Relaxed structures: CuGaTi2O6

Biaxial strain was applied to CuGaTi2O6 in the (10-10) plane. Positive strain is tensile. The atoms and the rest of the lattice relaxed, so that the only stress is the imposed one.

CuGaTi2O6 (R3), relaxed in PBEsol (VASP):
{"group": "R3", "cell": {"a": 5.05, "c": 13.666}, "sites": [["Cu", "3a", 0, 0, 0.6295], ["Ga", "3a", 0, 0, 0.3545], ["O", "9b", 0.0141, 0.345, 0.4226], ["O", "9b", 0.0543, 0.6992, 0.9166], ["Ti", "3a", 0, 0, 0.1453], ["Ti", "3a", 0, 0, 0.8527]]}

CuGaTi2O6 (R3), -1.2% biaxial strain in the (10-10) plane, relaxed in PBEsol (VASP):
10
Lattice="-2.4944 -4.505 1.4857 -0.0007 -4.4935 -2.9377 2.495 -4.505 1.4868" pbc="T T T"
O 1.01 -5.613 -1.602
O -0.784 -7.799 -1.516
O -1.87 -5.63 -0.084
Ti -0.004 -11.544 0.036
Ga -0.009 -8.709 0.016
Cu 0.013 -5.007 0.031
Ti 0.005 -1.988 -0.014
O 1.682 -7.79 0.081
O -0.898 -7.811 1.485
O 0.855 -5.626 1.742

CuGaTi2O6 (R3), -2.4% biaxial strain in the (10-10) plane, relaxed in PBEsol (VASP):
10
Lattice="-2.4639 -4.4532 1.5118 -0.0011 -4.433 -2.9646 2.4649 -4.4532 1.5136" pbc="T T T"
O 0.985 -5.533 -1.609
O -0.769 -7.706 -1.529
O -1.838 -5.565 -0.078
Ga -0.02 -8.595 0.027
Ti 0.01 -1.961 -0.03
Ti -0.009 -11.407 0.064
O 1.659 -7.689 0.096
Cu 0.028 -4.953 0.058
O -0.888 -7.73 1.521
O 0.84 -5.557 1.785

CuGaTi2O6 (R3), -3.6% biaxial strain in the (10-10) plane, relaxed in PBEsol (VASP):
10
Lattice="-2.4333 -4.4009 1.5372 -0.0017 -4.3734 -2.9951 2.4349 -4.4009 1.5399" pbc="T T T"
O 0.959 -5.455 -1.619
O -0.753 -7.613 -1.545
O -1.806 -5.5 -0.077
Ga -0.032 -8.478 0.035
Ti 0.015 -1.932 -0.047
Ti -0.015 -11.271 0.089
O 1.637 -7.588 0.109
Cu 0.044 -4.907 0.083
O -0.876 -7.647 1.555
O 0.826 -5.486 1.827

CuGaTi2O6 (R3), -3.6% biaxial strain in the (10-10) plane, other dimensions held, relaxed in PBEsol (VASP):
10
Lattice="-2.4341 -4.3919 1.4578 0 -4.3919 -2.9156 2.4341 -4.3919 1.4578" pbc="T T T"
O 0.967 -5.473 -1.587
O -0.75 -7.628 -1.532
O -1.809 -5.488 -0.11
Ti -0.008 -11.269 0.01
Ga -0.015 -8.498 -0.005
Cu 0.021 -4.856 0.023
Ti 0.004 -1.939 -0.028
O 1.649 -7.617 0.079
O -0.88 -7.635 1.449
O 0.821 -5.472 1.7
